Hexagonal GdScO3 from first principles

The starting structure is a calculated one from the Alexandria database (agm002177165).

Method
The geometry is from PBEsol (VASP, 520 eV cutoff) under symmetry constraints. Single-point runs followed with the hybrid HSE06 (VASP) and PBEsol+SOC (VASP).

Computing times, on virtual CPUs of a shared Intel Xeon server
Method | k-points | One run
PBEsol (VASP) | 10×10×3 | 4.4 min on 16 CPUs
PBEsol+SOC (VASP) | 10×10×3 | 31 min on 12 CPUs
r2SCAN (VASP) | 10×10×3 | 11 min on 16 CPUs
mTASK (VASP) | 10×10×3 | 66 min on 2 CPUs
TPSSh (VASP) | 6×6×2 | 2.7 h on 16 CPUs
HSE06 (VASP) | 6×6×2 | 64 min on 16 CPUs
HSE06+BSE (VASP) | 8×8×2 | 52 min on 16 CPUs
One run is the wall time to compute the 10-atom cell from scratch, at fixed geometry with those k-points, plus any analysis of its bands, orbitals and charges, which differs between methods. The time of a method with +BSE in its name includes its semilocal bands and screening, but not the run whose gap it borrows.

A machine-learned potential finds that this structure, once disturbed, distorts and gains at least 6 meV per atom. PBEsol: Without U the 4f levels lie too near the Fermi level. HSE06: An open 4f shell can settle in one of several states. PBEsol+SOC: Without U the 4f levels lie too near the Fermi level; the spins' axis needn't be the easy one; such a functional's orbital moments tend to be too small, by 30 to 50% in metallic Fe and Co and several times over in CoO; the orbital moments and any gap depend on which of an open shell's states the run finds, which needn't be the lowest. The spins were started parallel, and another order may lie lower.

Structure
The crystal is hexagonal, P63/mmc (No. 194), with a = 3.593 Å, c = 12.230 Å. Its sites are O 2b (0, 0, 1/4), 4f (1/3, 2/3, 0.0830); Sc 2c (1/3, 2/3, 1/4); Gd 2a (0, 0, 0).

Stability
At 0 K, the machine-learned potential MACE-MPA-0 finds it unstable, with imaginary vibration in a supercell of 40 atoms (down to 64i cm⁻¹).

Properties
Method | Band gap (eV) | Formation energy (eV/atom) | Spin moment per atom (μB) | Volume per atom (Å³)
PBEsol | 2.79 | −3.593 | 1.40 | 13.68
HSE06 | 4.70 | n/a | 1.40 | n/a
PBEsol+SOC | 2.77 | n/a | 1.39 | n/a

In PBEsol the valence edge is mainly O p and Gd f; the conduction edge is mainly Sc d. Excitons were added by the Bethe-Salpeter equation (HSE06+BSE, in VASP), on r2SCAN bands moved rigidly to the gap of HSE06. The equation's k-mesh and limited bands can put its refractive index 5% off, or 10% near the absorption edge. HSE06's gap is often 1 to 3 eV too narrow in a wide-gap crystal, and about 1 eV in a thin film, which puts the excitons too low by as much, and an index up to 15% too high. In HSE06+BSE, the mean refractive index at 589 nm is 2.00.

Experiment
A sample of this composition has been made, with a cell that fits Pnma (Uecker et al., 2013).